Relaxed structures: KAu5

In KAu5, every K atom was replaced by Na, Rb or Sr. Each began in the structure of KAu5, and the atoms and the lattice relaxed within its symmetry.

KAu5 (P6/mmm), relaxed in r2SCAN (VASP) (doubtful):
{"group": "P6/mmm", "cell": {"a": 5.739, "c": 4.508}, "sites": [["Au", "2c", "1/3", "2/3", 0], ["Au", "3g", 0, 0.5, 0.5], ["K", "1a", 0, 0, 0]]}

KAu5 (P6/mmm), relaxed in SCAN (GPAW):
{"group": "P6/mmm", "cell": {"a": 5.718, "c": 4.487}, "sites": [["Au", "2c", "1/3", "2/3", 0], ["Au", "3g", 0, 0.5, 0.5], ["K", "1a", 0, 0, 0]]}

NaAu5 (P6/mmm), relaxed in r2SCAN (VASP):
{"group": "P6/mmm", "cell": {"a": 5.58, "c": 4.567}, "sites": [["Au", "2c", "1/3", "2/3", 0], ["Au", "3g", 0, 0.5, 0.5], ["Na", "1a", 0, 0, 0]]}

NaAu5 (P6/mmm), relaxed in PBE (VASP):
{"group": "P6/mmm", "cell": {"a": 5.634, "c": 4.603}, "sites": [["Au", "2c", "1/3", "2/3", 0], ["Au", "3g", 0, 0.5, 0.5], ["Na", "1a", 0, 0, 0]]}

NaAu5 (P6/mmm), relaxed in SCAN (GPAW):
{"group": "P6/mmm", "cell": {"a": 5.561, "c": 4.551}, "sites": [["Au", "2c", "1/3", "2/3", 0], ["Au", "3g", 0, 0.5, 0.5], ["Na", "1a", 0, 0, 0]]}

RbAu5 (P6/mmm), relaxed in PBE (VASP):
{"group": "P6/mmm", "cell": {"a": 5.915, "c": 4.498}, "sites": [["Au", "2c", "1/3", "2/3", 0], ["Au", "3g", 0, 0.5, 0.5], ["Rb", "1a", 0, 0, 0]]}

RbAu5 (P6/mmm), relaxed in SCAN (GPAW):
{"group": "P6/mmm", "cell": {"a": 5.842, "c": 4.431}, "sites": [["Au", "2c", "1/3", "2/3", 0], ["Au", "3g", 0, 0.5, 0.5], ["Rb", "1a", 0, 0, 0]]}

SrAu5 (P6/mmm), relaxed in r2SCAN (VASP) (doubtful):
{"group": "P6/mmm", "cell": {"a": 5.67, "c": 4.607}, "sites": [["Au", "2c", "1/3", "2/3", 0], ["Au", "3g", 0, 0.5, 0.5], ["Sr", "1a", 0, 0, 0]]}

SrAu5 (P6/mmm), relaxed in SCAN (GPAW):
{"group": "P6/mmm", "cell": {"a": 5.65, "c": 4.583}, "sites": [["Au", "2c", "1/3", "2/3", 0], ["Au", "3g", 0, 0.5, 0.5], ["Sr", "1a", 0, 0, 0]]}

RbAu5 (P6/mmm), held on the lattice of KAu5, relaxed in r2SCAN (VASP) (doubtful):
{"group": "P6/mmm", "cell": {"a": 5.74, "c": 4.507}, "sites": [["Au", "2c", "1/3", "2/3", 0], ["Au", "3g", 0, 0.5, 0.5], ["Rb", "1a", 0, 0, 0]]}

RbAu5 (P6/mmm), held on the lattice of KAu5, relaxed in PBE (VASP):
{"group": "P6/mmm", "cell": {"a": 5.807, "c": 4.54}, "sites": [["Au", "2c", "1/3", "2/3", 0], ["Au", "3g", 0, 0.5, 0.5], ["Rb", "1a", 0, 0, 0]]}

RbAu5 (P6/mmm), held on the lattice of KAu5, relaxed in SCAN (GPAW):
{"group": "P6/mmm", "cell": {"a": 5.718, "c": 4.487}, "sites": [["Au", "2c", "1/3", "2/3", 0], ["Au", "3g", 0, 0.5, 0.5], ["Rb", "1a", 0, 0, 0]]}
